Relaxed structures: TaVN2

In TaVN2, every V atom was replaced by Mo or W. Each began in the structure of TaVN2, and the atoms and the lattice relaxed within its symmetry.

TaMoN2 (Imm2), relaxed in PBEsol:
{"group": "Imm2", "cell": {"a": 2.902, "b": 5.675, "c": 4.987}, "sites": [["Mo", "2b", 0, 0.5, 0.0015], ["N", "4d", 0, 0.2531, 0.3328], ["Ta", "2a", 0, 0, 0.9996]]}

TaWN2 (Imm2), relaxed in PBEsol:
{"group": "Imm2", "cell": {"a": 2.895, "b": 5.717, "c": 4.992}, "sites": [["N", "4d", 0, 0.2512, 0.3332], ["Ta", "2a", 0, 0, 0.9991], ["W", "2b", 0, 0.5, 0.0012]]}
